Crystal record: La2Ag5Al (R-3m)

The starting structure is that of LaAu2Cd (Fm-3m), with Cd replaced by equal parts of Ag and Al and Au replaced by Ag in one ordered arrangement.

How was it computed?
Structure relaxed by PBE in the program VASP. Relaxed separately: the machine-learned potential PET-OMat-S.

Computing times, on virtual CPUs of a shared server
Method | k-points | One run
PBE (VASP) | 8×8×8 | 5.1 min on 2 CPUs
r2SCAN (VASP) | 8×8×8 | 9.5 min on 4 CPUs
PET-OMat-S | n/a | under 1 s on 1 CPU
One run is the wall time to compute the 8-atom cell from scratch, at fixed geometry with those k-points, plus any analysis of its bands, orbitals and charges, which differs between methods.

A machine-learned potential finds that this structure, once disturbed, distorts and gains at least 70 meV per atom. The density of states is a broadened average over interpolated bands, and can be 20% or more from the value at the Fermi level itself.

What does the calculation predict?
Method | Formation energy (eV/atom) | Volume per atom (Å³) | Density of states at E_F (states/eV per atom)
PBE | −0.238 | 22.86 | 0.56
PET-OMat-S | −0.228 | 22.77 | n/a

It has no band gap in PBE.

What is known of its stability?
At 0 K, PET-OMat-S finds it unstable against strain.

Where are the atoms?
{"space_group": "R-3m (No. 166, hexagonal axes)", "abc_angstrom": [5.133, 5.133, 24.043], "angles": [90, 90, 120], "sites": [["Al", "3b", 0, 0, 0.5], ["Ag", "3a", 0, 0, 0], ["Ag", "6c", 0, 0, 0.3841], ["Ag", "6c", 0, 0, 0.1241], ["La", "6c", 0, 0, 0.2511]]}